Relaxed structures: HfNb2N3

Hydrostatic pressure was applied to HfNb2N3. The atoms and the lattice relaxed at each pressure.

HfNb2N3 (P4/mmm), unstable to distortion according to a learned potential, relaxed in PBEsol (VASP):
{"group": "P4/mmm", "cell": {"a": 3.12, "c": 13.287}, "sites": [["Hf", "2h", 0.5, 0.5, 0.3342], ["N", "1a", 0, 0, 0], ["N", "1d", 0.5, 0.5, 0.5], ["N", "2g", 0, 0, 0.3304], ["N", "2h", 0.5, 0.5, 0.1669], ["Nb", "1b", 0, 0, 0.5], ["Nb", "1c", 0.5, 0.5, 0], ["Nb", "2g", 0, 0, 0.1612]]}

HfNb2N3 (P4/mmm), unstable to distortion according to a learned potential, relaxed in AM05 (SIESTA):
{"group": "P4/mmm", "cell": {"a": 3.126, "c": 13.314}, "sites": [["Hf", "2h", 0.5, 0.5, 0.3344], ["N", "1a", 0, 0, 0], ["N", "1d", 0.5, 0.5, 0.5], ["N", "2g", 0, 0, 0.3303], ["N", "2h", 0.5, 0.5, 0.1669], ["Nb", "1b", 0, 0, 0.5], ["Nb", "1c", 0.5, 0.5, 0], ["Nb", "2g", 0, 0, 0.1609]]}

HfNb2N3 (P4/mmm), at 1.5 GPa, relaxed in r2SCAN (VASP):
{"group": "P4/mmm", "cell": {"a": 3.134, "c": 13.381}, "sites": [["Hf", "2h", 0.5, 0.5, 0.3354], ["N", "1a", 0, 0, 0], ["N", "1d", 0.5, 0.5, 0.5], ["N", "2g", 0, 0, 0.3296], ["N", "2h", 0.5, 0.5, 0.1682], ["Nb", "1b", 0, 0, 0.5], ["Nb", "1c", 0.5, 0.5, 0], ["Nb", "2g", 0, 0, 0.1598]]}

HfNb2N3 (P4/mmm), at 1.5 GPa, relaxed in PBEsol (VASP):
{"group": "P4/mmm", "cell": {"a": 3.115, "c": 13.264}, "sites": [["Hf", "2h", 0.5, 0.5, 0.3342], ["N", "1a", 0, 0, 0], ["N", "1d", 0.5, 0.5, 0.5], ["N", "2g", 0, 0, 0.3305], ["N", "2h", 0.5, 0.5, 0.1669], ["Nb", "1b", 0, 0, 0.5], ["Nb", "1c", 0.5, 0.5, 0], ["Nb", "2g", 0, 0, 0.1613]]}

HfNb2N3 (P4/mmm), at 3 GPa, relaxed in r2SCAN (VASP):
{"group": "P4/mmm", "cell": {"a": 3.129, "c": 13.358}, "sites": [["Hf", "2h", 0.5, 0.5, 0.3354], ["N", "1a", 0, 0, 0], ["N", "1d", 0.5, 0.5, 0.5], ["N", "2g", 0, 0, 0.3296], ["N", "2h", 0.5, 0.5, 0.1682], ["Nb", "1b", 0, 0, 0.5], ["Nb", "1c", 0.5, 0.5, 0], ["Nb", "2g", 0, 0, 0.1599]]}

HfNb2N3 (P4/mmm), at 3 GPa, relaxed in PBEsol (VASP):
{"group": "P4/mmm", "cell": {"a": 3.11, "c": 13.243}, "sites": [["Hf", "2h", 0.5, 0.5, 0.3342], ["N", "1a", 0, 0, 0], ["N", "1d", 0.5, 0.5, 0.5], ["N", "2g", 0, 0, 0.3305], ["N", "2h", 0.5, 0.5, 0.1669], ["Nb", "1b", 0, 0, 0.5], ["Nb", "1c", 0.5, 0.5, 0], ["Nb", "2g", 0, 0, 0.1614]]}

HfNb2N3 (P4/mmm), at 4.5 GPa, relaxed in r2SCAN (VASP):
{"group": "P4/mmm", "cell": {"a": 3.124, "c": 13.336}, "sites": [["Hf", "2h", 0.5, 0.5, 0.3353], ["N", "1a", 0, 0, 0], ["N", "1d", 0.5, 0.5, 0.5], ["N", "2g", 0, 0, 0.3296], ["N", "2h", 0.5, 0.5, 0.1682], ["Nb", "1b", 0, 0, 0.5], ["Nb", "1c", 0.5, 0.5, 0], ["Nb", "2g", 0, 0, 0.16]]}

HfNb2N3 (P4/mmm), at 4.5 GPa, relaxed in PBEsol (VASP):
{"group": "P4/mmm", "cell": {"a": 3.106, "c": 13.222}, "sites": [["Hf", "2h", 0.5, 0.5, 0.3342], ["N", "1a", 0, 0, 0], ["N", "1d", 0.5, 0.5, 0.5], ["N", "2g", 0, 0, 0.3305], ["N", "2h", 0.5, 0.5, 0.1668], ["Nb", "1b", 0, 0, 0.5], ["Nb", "1c", 0.5, 0.5, 0], ["Nb", "2g", 0, 0, 0.1615]]}

HfNb2N3 (P4/mmm), at 6 GPa, relaxed in r2SCAN (VASP):
{"group": "P4/mmm", "cell": {"a": 3.12, "c": 13.314}, "sites": [["Hf", "2h", 0.5, 0.5, 0.3353], ["N", "1a", 0, 0, 0], ["N", "1d", 0.5, 0.5, 0.5], ["N", "2g", 0, 0, 0.3297], ["N", "2h", 0.5, 0.5, 0.1682], ["Nb", "1b", 0, 0, 0.5], ["Nb", "1c", 0.5, 0.5, 0], ["Nb", "2g", 0, 0, 0.1602]]}

HfNb2N3 (P4/mmm), at 6 GPa, relaxed in PBEsol (VASP):
{"group": "P4/mmm", "cell": {"a": 3.101, "c": 13.202}, "sites": [["Hf", "2h", 0.5, 0.5, 0.3341], ["N", "1a", 0, 0, 0], ["N", "1d", 0.5, 0.5, 0.5], ["N", "2g", 0, 0, 0.3306], ["N", "2h", 0.5, 0.5, 0.1668], ["Nb", "1b", 0, 0, 0.5], ["Nb", "1c", 0.5, 0.5, 0], ["Nb", "2g", 0, 0, 0.1616]]}

HfNb2N3 (P4/mmm), at 6 GPa, relaxed in AM05 (SIESTA):
{"group": "P4/mmm", "cell": {"a": 3.107, "c": 13.231}, "sites": [["Hf", "2h", 0.5, 0.5, 0.3342], ["N", "1a", 0, 0, 0], ["N", "1d", 0.5, 0.5, 0.5], ["N", "2g", 0, 0, 0.3304], ["N", "2h", 0.5, 0.5, 0.1668], ["Nb", "1b", 0, 0, 0.5], ["Nb", "1c", 0.5, 0.5, 0], ["Nb", "2g", 0, 0, 0.1614]]}
